Orthorhombic RbScCoF6 from first principles

The starting structure is that of CsScCuF6 (Imma), with Cu replaced by Co, and Cs replaced by Rb.

Method
VASP relaxed the atoms and the lattice in PBE+U, with PBE PAW potentials (F, Sc_sv, Co, Rb_sv), a 520 eV cutoff, Gaussian smearing of 0.05 eV, U = 3.32 eV on Co d and 4×4×4 k-points along the computed cell's own vectors. r2SCAN was run once at that geometry, with no U, from the same starting spins. The spins are collinear and spin–orbit coupling is left out, so no moment has an orbital part. An atom's moment is the part within a sphere round it, so the atoms' moments needn't add up to the cell's. In a test, such moments on V to Ni lay typically 0.2 to 0.4 μB from measured ordered moments. In a test, a search of spin orders like the one below ended with antiparallel spins for three in four known antiferromagnets, and with parallel ones for seven in eight ferromagnets.

Computing times, on virtual CPUs of a shared Intel Xeon server
Method | k-points | Work | Runs | Total CPU time
PBE+U (VASP) | 4×4×4 | 1 cell of 18 atoms, relaxed | 5 | 3.7 h
r2SCAN (VASP) | 4×4×4 | 1 cell of 18 atoms, fixed geometry | 1 | 2.1 h
A total includes any relaxation, mostly from another method's geometry, and further runs for band edges, spin states, other properties or references, whose cells and meshes can differ.

The PBE+U formation energy is against the pure elements, each relaxed by the same method but with no U on Co. It includes the fitted corrections of Wang et al. (2021) that the Materials Project uses: −0.462 eV for each F and −1.638 eV for each Co. In a test on known compounds, such values lay typically 0.05 eV per atom from measured enthalpies, and over 0.18 in one case of ten. It doesn't show whether the crystal is stable against other compounds.

Structure
The crystal is orthorhombic (Imma). Its 18-atom cell in extended XYZ format, in Å:
18
Lattice="-3.7179 3.8537 5.4309 3.7179 -3.8537 5.4309 3.7179 3.8537 -5.4309" pbc="T T T"
F 0 5.781 0.736
F 3.718 1.927 1.991
F 2.242 3.406 4.13
F 1.476 4.302 -1.301
F -2.242 3.406 4.13
F 2.242 0.448 4.13
F 3.718 -1.927 4.695
F 0 1.927 3.44
F 1.476 0.448 1.301
F 2.242 -0.448 6.731
F 5.96 0.448 1.301
F 1.476 3.406 1.301
Sc 0 3.854 0
Sc 0 0 0
Co -1.859 1.927 2.715
Co 1.859 1.927 2.715
Rb 0 1.927 6.34
Rb 3.718 1.927 -0.909

Spin moments in μB, in the same order of atoms:
PBE+U: 0.00 0.00 −0.02 0.02 0.02 −0.02 0.00 0.00 −0.02 0.02 0.02 −0.02 0.00 0.00 2.79 −2.79 0.00 0.00
r2SCAN: 0.00 0.00 −0.03 0.03 0.03 −0.03 0.00 0.00 −0.03 0.03 0.03 −0.03 0.00 0.00 2.76 −2.76 0.00 0.00

Results
Net spin moment of the 18-atom cell: PBE+U gives 0.00 μB, r2SCAN gives 0.00 μB
Formation energy: PBE+U gives −3.392 eV/atom
Volume: PBE+U gives 17.29 Å³ per atom

In PBE+U the state given has antiparallel spins that cancel, and a gap at the computed k-points. Its spins started with sizes of 4 μB on Co. The crystal was first relaxed from a start with parallel spins, and one other pattern of signs was then tried at that geometry. That lay 5 meV per atom of Co below the first state, so it was relaxed in its turn and is the one given. The first had parallel spins, with a net moment of 6.00 μB for this cell. So small a difference leaves the true order open. The relaxation kept the symmetry of the atoms and their starting spins. Any distortions of under 0.02 Å were then averaged out.